Relaxed structures: ZrPtS3Se

One point defect at a time was put into ZrPtS3Se: Pt vacancy; Zr-on-Pt antisite. The perfect cell has 24 atoms. Its lattice was held, and the atoms relaxed.

ZrPtS3Se (P3m1), relaxed in HSE06+D3 (VASP):
{"group": "P3m1", "cell": {"a": 3.629, "c": 11.387}, "sites": [["Pt", "1c", "2/3", "1/3", 0.9931], ["S", "1a", 0, 0, 0.3754], ["S", "1a", 0, 0, 0.8894], ["S", "1b", "1/3", "2/3", 0.6306], ["Se", "1b", "1/3", "2/3", 0.1078], ["Zr", "1c", "2/3", "1/3", 0.5037]]}

ZrPtS3Se (P3m1), relaxed in rev-vdW-DF2 (VASP):
{"group": "P3m1", "cell": {"a": 3.649, "c": 11.091}, "sites": [["Pt", "1a", 0, 0, 0.9925], ["S", "1b", "1/3", "2/3", 0.3709], ["S", "1b", "1/3", "2/3", 0.8835], ["S", "1c", "2/3", "1/3", 0.6354], ["Se", "1c", "2/3", "1/3", 0.1137], ["Zr", "1a", 0, 0, 0.5039]]}

A neutral Pt vacancy in ZrPtS3Se (P3m1), 24-atom cell, relaxed in HSE06+D3 (VASP):
23
Lattice="7.2578 0 0 -3.6289 6.2854 0 0 0 11.3873" pbc="T T T"
Pt 5.433 3.154 0.073
Pt 3.253 0.214 0.156
S 1.827 5.837 0.727
S 0.218 2.217 1.15
S 3.506 2.368 1.246
S -1.777 5.079 1.411
S 1.894 0.899 4.201
S 5.529 0.901 4.187
S 0.089 4.032 4.203
S 3.709 4.043 4.214
Zr 5.525 2.991 5.646
Zr 0.085 6.133 5.639
Zr 3.712 6.135 5.648
Zr 1.9 2.987 5.658
S 0.077 1.945 7.124
S 3.717 1.934 7.102
S -1.732 5.091 7.094
S 1.897 5.09 7.11
Se 3.742 4.098 9.957
Se -0.184 4.433 10.145
Se 5.285 0.9 10.297
Se 1.212 1.281 10.749
Pt 1.813 3.578 11.374

A neutral Pt vacancy in ZrPtS3Se (P3m1), 24-atom cell, relaxed in rev-vdW-DF2 (VASP):
23
Lattice="7.298 0 0 -3.649 6.3203 0 0 0 11.0907" pbc="T T T"
Pt 1.842 3.572 0.002
Pt 3.288 0.184 0.145
Pt -1.814 3.143 0.068
S 1.868 5.829 0.768
S 0.206 2.215 1.163
S 3.549 2.333 1.279
S -1.787 5.096 1.422
S 1.892 0.92 4.043
S 5.543 0.928 4.03
S 0.065 4.085 4.042
S 3.718 4.09 4.055
Zr 1.896 3.021 5.494
Zr 5.545 3.026 5.501
Zr 0.076 6.188 5.513
Zr 3.716 6.196 5.501
S 0.067 1.98 6.995
S 3.721 1.978 6.976
S -1.759 5.142 6.966
S 1.9 5.135 6.978
Se 3.771 4.142 9.656
Se -0.149 4.418 9.801
Se 5.326 0.91 9.963
Se 1.229 1.229 10.4

A neutral Pt vacancy in ZrPtS3Se (P3m1), 24-atom cell, relaxed in r2SCAN+D3(BJ) (VASP):
23
Lattice="7.2827 0 0 -3.6413 6.307 0 0 0 11.1977" pbc="T T T"
Pt 5.471 3.136 0.07
Pt 3.277 0.185 0.15
S 1.852 5.821 0.75
S 0.224 2.203 1.147
S 3.543 2.336 1.269
S -1.77 5.074 1.419
S 1.886 0.923 4.103
S 5.532 0.93 4.089
S 0.07 4.072 4.106
S 3.706 4.083 4.117
Zr 1.891 3.019 5.556
Zr 5.531 3.024 5.553
Zr 0.073 6.177 5.552
Zr 3.708 6.182 5.552
S 0.063 1.977 7.036
S 3.713 1.968 7.013
S -1.756 5.136 7.004
S 1.891 5.13 7.018
Se 3.766 4.106 9.771
Se -0.159 4.41 9.93
Se 5.311 0.892 10.099
Se 1.239 1.248 10.53
Pt 1.839 3.568 11.193

A neutral Zr-on-Pt antisite in ZrPtS3Se (P3m1), 24-atom cell, relaxed in HSE06+D3 (VASP):
{"group": "P3m1", "cell": {"a": 7.258, "c": 11.387}, "sites": [["Pt", "3d", 0.5007, 0.0013, 0.003], ["S", "1b", "1/3", "2/3", 0.3721], ["S", "1c", "2/3", "1/3", 0.106], ["S", "1c", "2/3", "1/3", 0.6227], ["S", "3d", 0.1665, 0.3331, 0.6257], ["S", "3d", 0.18, 0.36, 0.1206], ["S", "3d", 0.3325, 0.1662, 0.3699], ["Se", "1b", "1/3", "2/3", 0.8886], ["Se", "3d", 0.3469, 0.1734, 0.8793], ["Zr", "1a", 0, 0, 0.0264], ["Zr", "1a", 0, 0, 0.4979], ["Zr", "3d", 0.5001, 0.0002, 0.4971]]}

A neutral Zr-on-Pt antisite in ZrPtS3Se (P3m1), 24-atom cell, relaxed in rev-vdW-DF2 (VASP):
{"group": "P3m1", "cell": {"a": 7.298, "c": 11.091}, "sites": [["Pt", "3d", 0.3316, 0.1658, 0.0022], ["S", "1a", 0, 0, 0.1108], ["S", "1a", 0, 0, 0.6267], ["S", "1c", "2/3", "1/3", 0.3691], ["S", "3d", 0.0005, 0.5002, 0.6307], ["S", "3d", 0.1672, 0.3344, 0.3653], ["S", "3d", 0.5132, 0.0264, 0.1257], ["Se", "1c", "2/3", "1/3", 0.8818], ["Se", "3d", 0.1618, 0.3235, 0.8734], ["Zr", "1b", "1/3", "2/3", 0.0306], ["Zr", "1b", "1/3", "2/3", 0.4983], ["Zr", "3d", 0.3327, 0.1663, 0.497]]}

A neutral Zr-on-Pt antisite in ZrPtS3Se (P3m1), 24-atom cell, relaxed in r2SCAN+D3(BJ) (VASP):
{"group": "P3m1", "cell": {"a": 7.283, "c": 11.198}, "sites": [["Pt", "3d", 0.5008, 0.0016, 0.0026], ["S", "1b", "1/3", "2/3", 0.3706], ["S", "1c", "2/3", "1/3", 0.1091], ["S", "1c", "2/3", "1/3", 0.6244], ["S", "3d", 0.1664, 0.3329, 0.6281], ["S", "3d", 0.1798, 0.3596, 0.1236], ["S", "3d", 0.3323, 0.1662, 0.3673], ["Se", "1b", "1/3", "2/3", 0.885], ["Se", "3d", 0.3453, 0.1726, 0.8763], ["Zr", "1a", 0, 0, 0.0287], ["Zr", "1a", 0, 0, 0.4979], ["Zr", "3d", 0.5002, 0.0004, 0.4969]]}
